Relaxed structures: BiSb3Te6

In a sheet of BiSb3Te6, one Te atom in 12 (site 5 of 6) was replaced by P or I. All runs used one cell of 20 atoms, in which the atoms and the in-plane lattice relaxed.

P substituting for Te (site 5 of 6) in a sheet of BiSb3Te6, 1 in 12, relaxed in PBEsol (VASP):
20
Lattice="4.2002 7.2857 0 -8.4003 0 0 0 0 20.4074" pbc="T T F"
Te 0 2.412 6.448
Te -4.2 2.431 6.476
Te -2.12 6.079 6.46
Te 2.12 6.079 6.46
Sb 0 4.861 8.13
Sb -6.32 1.196 8.192
Sb -2.081 1.196 8.192
Sb -4.2 4.89 8.247
Te -4.2 0 10.117
Te 0 0.011 10.102
Te -2.086 3.636 10.145
Te 2.086 3.636 10.145
Sb -4.2 2.436 12.129
Sb 0 2.598 12.3
Bi -1.99 5.987 12.298
Bi 1.99 5.987 12.298
P 0 4.776 13.701
Te -6.262 1.315 13.92
Te -2.138 1.315 13.92
Te -4.2 4.73 13.96

I substituting for Te (site 5 of 6) in a sheet of BiSb3Te6, 1 in 12, spin-polarized, relaxed in PBEsol (VASP):
20
Lattice="4.271 7.5497 0 -8.5421 0 0 0 0 20.4074" pbc="T T F"
Te -4.271 2.508 6.517
Te 0 2.594 6.559
Te -2.146 6.266 6.595
Te 2.146 6.266 6.595
Sb -6.373 1.291 8.118
Sb -2.169 1.291 8.118
Sb -4.271 5.06 8.295
Sb 0 5.055 8.295
Te -4.271 0.026 10.132
Te 0 0.029 10.215
Te -6.397 3.719 10.16
Te -2.145 3.719 10.16
Sb 0 2.424 12.113
Bi -2.184 6.282 12.06
Bi 2.184 6.282 12.06
Sb -4.271 2.496 12.161
Te -6.456 1.269 13.795
Te -2.086 1.269 13.795
Te -4.271 4.919 13.83
I 0 5.184 14.065
